Relaxed structures: HfSnO4

One point defect at a time was put into HfSnO4: O vacancy (next to 3 Hf); O vacancy (next to 2 Hf and 1 Sn); O vacancy (next to 3 Sn). The perfect cell has 24 atoms. Its lattice was held, and the atoms relaxed.

HfSnO4 (Pmn21), relaxed in PBE (VASP):
{"group": "Pmn2_1", "cell": {"a": 3.23, "b": 9.696, "c": 4.852}, "sites": [["Hf", "2a", 0, 0.6251, 0.9995], ["O", "2a", 0, 0.2777, 0.3056], ["O", "2a", 0, 0.471, 0.6936], ["O", "2a", 0, 0.7771, 0.3069], ["O", "2a", 0, 0.9741, 0.6924], ["Sn", "2a", 0, 0.1245, 0.0019]]}

A neutral O vacancy (next to 3 Hf) in HfSnO4 (Pmn21), 24-atom cell, relaxed in PBE (VASP):
23
Lattice="-3.2296 0 -4.852 3.2296 0 -4.852 0 -9.6963 0" pbc="T T T"
Sn 0 -8.494 -9.698
Hf 0 -3.613 -9.69
O 0 -0.273 -8.219
O 0 -6.948 -6.382
O 0 -2.168 -6.321
O -1.615 -9.426 -5.796
O 1.615 -9.426 -5.796
O -1.644 -4.59 -5.78
O 1.644 -4.59 -5.78
Sn 0 -8.471 -4.869
Hf 0 -3.664 -4.874
O -1.629 -7.484 -3.933
O 1.629 -7.484 -3.933
O -1.614 -2.742 -3.881
O 1.614 -2.742 -3.881
O 0 -5.131 -3.373
O 0 -0.259 -3.37
Hf -1.588 -6.062 -2.421
Hf 1.588 -6.062 -2.421
Sn -1.613 -1.208 -2.428
Sn 1.613 -1.208 -2.428
O 0 -7.014 -1.501
O 0 -2.167 -1.453

A neutral O vacancy (next to 2 Hf and 1 Sn) in HfSnO4 (Pmn21), 24-atom cell, relaxed in PBE (VASP):
23
Lattice="-3.2296 0 -4.852 3.2296 0 -4.852 0 -9.6963 0" pbc="T T T"
O 0.009 -5.056 -8.156
O -0.043 -0.222 -8.21
Hf -1.615 -6.058 -7.255
Sn -1.615 -1.171 -7.263
O 0.006 -6.974 -6.335
O -0.112 -2.144 -6.201
O 1.615 -9.462 -5.88
O -1.615 -9.409 -5.783
O 1.615 -4.548 -5.797
O -1.615 -4.563 -5.655
Sn 0.037 -8.532 -4.898
Sn 3.192 -8.532 -4.898
Hf 0.07 -3.656 -4.886
Hf 3.16 -3.656 -4.886
O -1.615 -7.527 -3.963
O 1.615 -7.471 -3.929
O 1.615 -2.717 -3.874
O 0.043 -0.222 -3.358
O -0.009 -5.056 -3.304
Sn -1.615 -1.429 -2.67
Hf -1.615 -6.136 -2.507
O -0.006 -6.974 -1.483
O 0.112 -2.144 -1.349

A neutral O vacancy (next to 3 Sn) in HfSnO4 (Pmn21), 24-atom cell, relaxed in PBE (VASP):
23
Lattice="-3.2296 0 -4.852 3.2296 0 -4.852 0 -9.6963 0" pbc="T T T"
O -0.019 -5.14 -8.231
Sn -1.501 -1.086 -7.409
Hf 1.588 -6.054 -7.268
O -0.027 -7.01 -6.322
O 0.031 -2.185 -6.331
O 1.561 -9.452 -5.791
O -1.597 -4.586 -5.786
O 1.603 -4.574 -5.801
O -1.667 -9.45 -5.744
Sn 3.177 -8.479 -4.86
Sn -0.058 -8.483 -4.841
Hf 0.008 -3.626 -4.836
O 1.643 -2.699 -3.958
O -1.669 -7.553 -3.874
O 1.567 -7.552 -3.889
O -1.635 -2.692 -3.918
O -0.017 -5.13 -3.354
O -0.059 -0.242 -3.365
Hf 1.599 -6.047 -2.413
Sn -1.562 -1.278 -2.38
O -0.025 -7.001 -1.468
O 0.091 -2.159 -1.528
Hf 0.007 -3.637 -0.038
